Relaxed structures: MgVF6

The Mg and V atoms of MgVF6 were arranged in different patterns on the sites that they share. All patterns used one cell of 24 atoms with 6 of these sites, and the atoms and the lattice relaxed.

MgVF6 (C2/m), C2/m order with 100% unlike pairs, spin-polarized, relaxed in HSE06:
{"group": "C2/m", "cell": {"a": 9.193, "b": 5.443, "c": 5.289, "beta": 124.99}, "sites": [["F", "4i", 0.2417, 0.5, 0.8054], ["F", "8j", 0.031, 0.2594, 0.2943], ["Mg", "2a", 0, 0, 0], ["V", "2d", 0, 0.5, 0.5]]}

MgVF6 (C2/m), C2/m order with 100% unlike pairs, spin-polarized, relaxed in PBEsol:
{"group": "C2/m", "cell": {"a": 9.272, "b": 5.408, "c": 5.353, "beta": 125.24}, "sites": [["F", "4i", 0.2405, 0.5, 0.79], ["F", "8j", 0.0247, 0.2595, 0.2845], ["Mg", "2a", 0, 0, 0], ["V", "2d", 0, 0.5, 0.5]]}

MgVF6 (C2/m), C2/m order with 100% unlike pairs, spin-polarized, relaxed in r2SCAN:
{"group": "C2/m", "cell": {"a": 9.002, "b": 5.439, "c": 5.172, "beta": 124.86}, "sites": [["F", "4i", 0.2423, 0.5, 0.84], ["F", "8j", 0.0473, 0.2583, 0.3096], ["Mg", "2a", 0, 0, 0], ["V", "2d", 0, 0.5, 0.5]]}

MgVF6 (Cm), spin-polarized, relaxed in PBEsol:
{"group": "Cm", "cell": {"a": 17.818, "b": 5.489, "c": 7.477, "beta": 114.6}, "sites": [["F", "2a", 0.0108, 0, 0.2474], ["F", "2a", 0.1593, 0.5, 0.3828], ["F", "2a", 0.2001, 0.5, 0.9592], ["F", "2a", 0.3097, 0, 0.0493], ["F", "2a", 0.3474, 0, 0.5861], ["F", "2a", 0.4725, 0.5, 0.7141], ["F", "4b", 0.0882, 0.252, 0.6162], ["F", "4b", 0.0903, 0.2662, 0.0475], ["F", "4b", 0.2488, 0.2415, 0.2669], ["F", "4b", 0.2554, 0.2396, 0.7181], ["F", "4b", 0.4056, 0.2365, 0.3654], ["F", "4b", 0.41, 0.2289, 0.9286], ["Mg", "2a", 0.0113, 0, 0.5072], ["Mg", "2a", 0.1636, 0.5, 0.6597], ["Mg", "2a", 0.4977, 0.5, 0.9846], ["V", "2a", 0.1663, 0.5, 0.1529], ["V", "2a", 0.3315, 0, 0.8201], ["V", "2a", 0.3332, 0, 0.3217]]}

MgVF6 (Cm), spin-polarized, relaxed in r2SCAN:
{"group": "Cm", "cell": {"a": 17.424, "b": 5.476, "c": 7.369, "beta": 114.65}, "sites": [["F", "2a", 0.0365, 0, 0.295], ["F", "2a", 0.1384, 0.5, 0.402], ["F", "2a", 0.2008, 0.5, 0.9616], ["F", "2a", 0.2909, 0, 0.0295], ["F", "2a", 0.3507, 0, 0.628], ["F", "2a", 0.4805, 0.5, 0.7429], ["F", "4b", 0.0883, 0.2731, 0.0537], ["F", "4b", 0.0961, 0.2567, 0.652], ["F", "4b", 0.245, 0.2624, 0.2986], ["F", "4b", 0.2509, 0.2618, 0.7165], ["F", "4b", 0.4114, 0.236, 0.9682], ["F", "4b", 0.4122, 0.2464, 0.3692], ["Mg", "2a", 0.0015, 0, 0.0154], ["Mg", "2a", 0.3358, 0, 0.3393], ["Mg", "2a", 0.4887, 0.5, 0.4897], ["V", "2a", 0.1656, 0.5, 0.6793], ["V", "2a", 0.1675, 0.5, 0.1796], ["V", "2a", 0.3352, 0, 0.8505]]}

MgVF6 (C2/m), C2/m order with 56% unlike pairs, spin-polarized, relaxed in PBEsol:
{"group": "C2/m", "cell": {"a": 17.34, "b": 5.439, "c": 7.603, "beta": 115.55}, "sites": [["F", "4i", 0.0308, 0, 0.806], ["F", "4i", 0.1379, 0.5, 0.9097], ["F", "4i", 0.1937, 0.5, 0.4225], ["F", "8j", 0.0819, 0.2516, 0.1238], ["F", "8j", 0.0857, 0.2401, 0.5402], ["F", "8j", 0.244, 0.2543, 0.2028], ["Mg", "2c", 0, 0, 0.5], ["Mg", "4i", 0.1578, 0.5, 0.6556], ["V", "2a", 0, 0, 0], ["V", "4i", 0.1691, 0.5, 0.1686]]}

MgVF6 (C2/m), C2/m order with 56% unlike pairs, spin-polarized, relaxed in r2SCAN:
{"group": "C2/m", "cell": {"a": 17.141, "b": 5.447, "c": 7.499, "beta": 115.69}, "sites": [["F", "4i", 0.0355, 0, 0.8125], ["F", "4i", 0.1316, 0.5, 0.9058], ["F", "4i", 0.1986, 0.5, 0.4266], ["F", "8j", 0.0825, 0.2493, 0.1324], ["F", "8j", 0.0848, 0.2412, 0.5324], ["F", "8j", 0.2466, 0.2528, 0.1964], ["Mg", "2c", 0, 0, 0.5], ["Mg", "4i", 0.1575, 0.5, 0.6547], ["V", "2a", 0, 0, 0], ["V", "4i", 0.1712, 0.5, 0.1692]]}
